Computed properties of Ba4AsI5 (Immm)

This crystal was built from Ba4AsBr5 (Immm) by replacing Br by I.

VASP relaxed the cell in PBEsol, with PBE PAW potentials (As, I, Ba_sv_GW), a 520 eV cutoff, Gaussian smearing of 0.02 eV. That geometry also served for the hybrid HSE06 (VASP). A copy was also relaxed with the machine-learned potential MACE-MPA-0.

Computing times, on virtual CPUs of a shared Intel Xeon server
Method | k-points | One run
PBEsol (VASP) | 5×5×5 | 3.7 min on 6 CPUs
r2SCAN (VASP) | 5×5×5 | 3.4 min on 8 CPUs
HSE06 (VASP) | 3×3×3 | 4.4 min on 16 CPUs
DD-r2SCANH (VASP) | 3×3×3 | 4.5 min on 16 CPUs
MACE-MPA-0 | n/a | under 1 s on 1 CPU
One run is the wall time to compute the 10-atom cell from scratch, at fixed geometry with those k-points, plus any analysis of its bands, orbitals and charges, which differs between methods. One run of DD-r2SCANH (VASP) leaves out the run for its permittivity.

A machine-learned potential finds that this structure, once disturbed, distorts and gains at least 11 meV per atom. Spin-orbit coupling is left out of the properties listed below, though the crystal holds I. The formation energy's elemental references include the I2 molecule.

Property | Method and value
Band gap (eV) | PBEsol gives 1.36, HSE06 gives 2.12
Formation energy (eV/atom) | PBEsol gives −1.806, MACE-MPA-0 gives −1.761
Volume per atom (Å³) | PBEsol gives 44.68, MACE-MPA-0 gives 47.55
Bulk modulus (GPa) | PBEsol gives 17
Shear modulus (GPa) | PBEsol gives 9
Debye temperature from elasticity (K) | PBEsol gives 128

In PBEsol the gap is nearly direct; the valence edge is mainly As p; the conduction edge is mainly Ba d. The hybrid DD-r2SCANH in the program VASP disagrees on the band gap, giving 2.74 eV.

At 0 K, r2SCAN in the program VASP finds almost no stiffness against one strain.

The crystal is orthorhombic (Immm). Its primitive cell in extended XYZ format, in Å:
10
Lattice="-4.9862 0 0 0 9.1215 0 2.4931 -4.5607 -9.8232" pbc="T T T"
As -2.493 4.561 0
I -2.493 0 0
I -2.493 -2.394 -6.455
I 0 6.955 -3.369
I -2.493 2.394 -6.455
I 0 2.167 -3.369
Ba 0 2.431 0
Ba 0 6.69 0
Ba -2.493 4.561 -3.357
Ba 0 0 -6.466